Relaxed structures: Ca2Zn4Ga3Al

In Ca2Zn4Ga3Al, one Zn atom in 16 (site 2 of 3) was replaced by Li or Cd. All runs used one cell of 40 atoms, in which the atoms and the lattice relaxed.

Ca2Zn4Ga3Al (P-4m2), relaxed in PBEsol:
{"group": "P-4m2", "cell": {"a": 4.073, "c": 11.087}, "sites": [["Al", "1d", 0, 0, 0.5], ["Ca", "2g", 0, 0.5, 0.7545], ["Ga", "1c", 0.5, 0.5, 0.5], ["Ga", "2g", 0, 0.5, 0.1367], ["Zn", "1a", 0, 0, 0], ["Zn", "1b", 0.5, 0.5, 0], ["Zn", "2g", 0, 0.5, 0.3577]]}

Ca2Zn4Ga3Al (P-4m2), relaxed in r2SCAN:
{"group": "P-4m2", "cell": {"a": 4.103, "c": 11.132}, "sites": [["Al", "1d", 0, 0, 0.5], ["Ca", "2g", 0, 0.5, 0.7544], ["Ga", "1c", 0.5, 0.5, 0.5], ["Ga", "2g", 0, 0.5, 0.1365], ["Zn", "1a", 0, 0, 0], ["Zn", "1b", 0.5, 0.5, 0], ["Zn", "2g", 0, 0.5, 0.3584]]}

Ca2Zn4Ga3Al (P-4m2), relaxed in HSEsol:
{"group": "P-4m2", "cell": {"a": 4.083, "c": 11.189}, "sites": [["Al", "1d", 0, 0, 0.5], ["Ca", "2g", 0, 0.5, 0.7543], ["Ga", "1c", 0.5, 0.5, 0.5], ["Ga", "2g", 0, 0.5, 0.1371], ["Zn", "1a", 0, 0, 0], ["Zn", "1b", 0.5, 0.5, 0], ["Zn", "2g", 0, 0.5, 0.3575]]}

Ca2Zn4Ga3Al (P-4m2), relaxed in HSE06:
{"group": "P-4m2", "cell": {"a": 4.133, "c": 11.331}, "sites": [["Al", "1d", 0, 0, 0.5], ["Ca", "2g", 0, 0.5, 0.7539], ["Ga", "1c", 0.5, 0.5, 0.5], ["Ga", "2g", 0, 0.5, 0.1374], ["Zn", "1a", 0, 0, 0], ["Zn", "1b", 0.5, 0.5, 0], ["Zn", "2g", 0, 0.5, 0.3578]]}

Li substituting for Zn (site 2 of 3) in Ca2Zn4Ga3Al (P-4m2), 1 in 16, relaxed in PBEsol:
{"group": "I-4m2", "cell": {"a": 8.171, "c": 22.12}, "sites": [["Al", "8h", 0.2495, 0.2505, 0.25], ["Ca", "8i", 0, 0.249, 0.6231], ["Ca", "8i", 0, 0.2516, 0.1231], ["Ga", "2c", 0, 0.5, 0.25], ["Ga", "2d", 0, 0.5, 0.75], ["Ga", "4e", 0, 0, 0.2501], ["Ga", "8i", 0, 0.2489, 0.4323], ["Ga", "8i", 0, 0.2524, 0.9315], ["Li", "2a", 0, 0, 0], ["Zn", "2b", 0, 0, 0.5], ["Zn", "4f", 0, 0.5, 0.0002], ["Zn", "8g", 0.248, 0.248, 0], ["Zn", "8i", 0, 0.2501, 0.8208], ["Zn", "8i", 0, 0.2501, 0.3213]]}

Li substituting for Zn (site 2 of 3) in Ca2Zn4Ga3Al (P-4m2), 1 in 16, relaxed in r2SCAN:
{"group": "I-4m2", "cell": {"a": 8.236, "c": 22.195}, "sites": [["Al", "8h", 0.2495, 0.2505, 0.25], ["Ca", "8i", 0, 0.2489, 0.6231], ["Ca", "8i", 0, 0.2514, 0.123], ["Ga", "2c", 0, 0.5, 0.25], ["Ga", "2d", 0, 0.5, 0.75], ["Ga", "4e", 0, 0, 0.2501], ["Ga", "8i", 0, 0.2488, 0.4325], ["Ga", "8i", 0, 0.2534, 0.9316], ["Li", "2a", 0, 0, 0], ["Zn", "2b", 0, 0, 0.5], ["Zn", "4f", 0, 0.5, 0.0004], ["Zn", "8g", 0.2478, 0.2478, 0], ["Zn", "8i", 0, 0.2501, 0.8204], ["Zn", "8i", 0, 0.2502, 0.3209]]}

Li substituting for Zn (site 2 of 3) in Ca2Zn4Ga3Al (P-4m2), 1 in 16, relaxed in HSE06:
{"group": "I-4m2", "cell": {"a": 8.293, "c": 22.607}, "sites": [["Al", "8h", 0.2494, 0.2506, 0.25], ["Ca", "8i", 0, 0.2488, 0.6234], ["Ca", "8i", 0, 0.2516, 0.1231], ["Ga", "2c", 0, 0.5, 0.25], ["Ga", "2d", 0, 0.5, 0.75], ["Ga", "4e", 0, 0, 0.2501], ["Ga", "8i", 0, 0.2486, 0.4319], ["Ga", "8i", 0, 0.2524, 0.9312], ["Li", "2a", 0, 0, 0], ["Zn", "2b", 0, 0, 0.5], ["Zn", "4f", 0, 0.5, 0.0005], ["Zn", "8g", 0.2481, 0.2481, 0], ["Zn", "8i", 0, 0.25, 0.8207], ["Zn", "8i", 0, 0.2502, 0.3212]]}

Cd substituting for Zn (site 2 of 3) in Ca2Zn4Ga3Al (P-4m2), 1 in 16, relaxed in PBEsol:
{"group": "I-4m2", "cell": {"a": 8.173, "c": 22.254}, "sites": [["Al", "8h", 0.2496, 0.2504, 0.25], ["Ca", "8i", 0, 0.2473, 0.6242], ["Ca", "8i", 0, 0.2501, 0.1235], ["Cd", "2a", 0, 0, 0], ["Ga", "2c", 0, 0.5, 0.25], ["Ga", "2d", 0, 0.5, 0.75], ["Ga", "4e", 0, 0, 0.2498], ["Ga", "8i", 0, 0.249, 0.4311], ["Ga", "8i", 0, 0.2616, 0.93], ["Zn", "2b", 0, 0, 0.5], ["Zn", "4f", 0, 0.5, 0.0018], ["Zn", "8g", 0.2476, 0.2476, 0.5], ["Zn", "8i", 0, 0.2504, 0.3208], ["Zn", "8i", 0, 0.2506, 0.8204]]}

Cd substituting for Zn (site 2 of 3) in Ca2Zn4Ga3Al (P-4m2), 1 in 16, relaxed in r2SCAN:
{"group": "I-4m2", "cell": {"a": 8.237, "c": 22.343}, "sites": [["Al", "8h", 0.2495, 0.2505, 0.25], ["Ca", "8i", 0, 0.2474, 0.6241], ["Ca", "8i", 0, 0.2503, 0.1236], ["Cd", "2a", 0, 0, 0], ["Ga", "2c", 0, 0.5, 0.25], ["Ga", "2d", 0, 0.5, 0.75], ["Ga", "4e", 0, 0, 0.2498], ["Ga", "8i", 0, 0.2493, 0.4314], ["Ga", "8i", 0, 0.2611, 0.93], ["Zn", "2b", 0, 0, 0.5], ["Zn", "4f", 0, 0.5, 0.0014], ["Zn", "8g", 0.2477, 0.2477, 0.5], ["Zn", "8i", 0, 0.2503, 0.3206], ["Zn", "8i", 0, 0.2507, 0.82]]}

Cd substituting for Zn (site 2 of 3) in Ca2Zn4Ga3Al (P-4m2), 1 in 16, relaxed in HSEsol:
{"group": "I-4m2", "cell": {"a": 8.188, "c": 22.483}, "sites": [["Al", "8h", 0.2496, 0.2504, 0.25], ["Ca", "8i", 0, 0.2473, 0.6244], ["Ca", "8i", 0, 0.2502, 0.1236], ["Cd", "2a", 0, 0, 0], ["Ga", "2c", 0, 0.5, 0.25], ["Ga", "2d", 0, 0.5, 0.75], ["Ga", "4e", 0, 0, 0.2498], ["Ga", "8i", 0, 0.249, 0.4308], ["Ga", "8i", 0, 0.261, 0.9298], ["Zn", "2b", 0, 0, 0.5], ["Zn", "4f", 0, 0.5, 0.0016], ["Zn", "8g", 0.2472, 0.2472, 0.5], ["Zn", "8i", 0, 0.2503, 0.3209], ["Zn", "8i", 0, 0.2507, 0.8205]]}

Cd substituting for Zn (site 2 of 3) in Ca2Zn4Ga3Al (P-4m2), 1 in 16, relaxed in HSE06:
{"group": "I-4m2", "cell": {"a": 8.285, "c": 22.784}, "sites": [["Al", "8h", 0.2497, 0.2503, 0.25], ["Ca", "8i", 0, 0.2473, 0.6247], ["Ca", "8i", 0, 0.2503, 0.1239], ["Cd", "2a", 0, 0, 0], ["Ga", "2c", 0, 0.5, 0.25], ["Ga", "2d", 0, 0.5, 0.75], ["Ga", "4e", 0, 0, 0.2496], ["Ga", "8i", 0, 0.2488, 0.4306], ["Ga", "8i", 0, 0.2611, 0.9296], ["Zn", "2b", 0, 0, 0.5], ["Zn", "4f", 0, 0.5, 0.0018], ["Zn", "8g", 0.2469, 0.2469, 0.5], ["Zn", "8i", 0, 0.2503, 0.3207], ["Zn", "8i", 0, 0.2508, 0.8205]]}
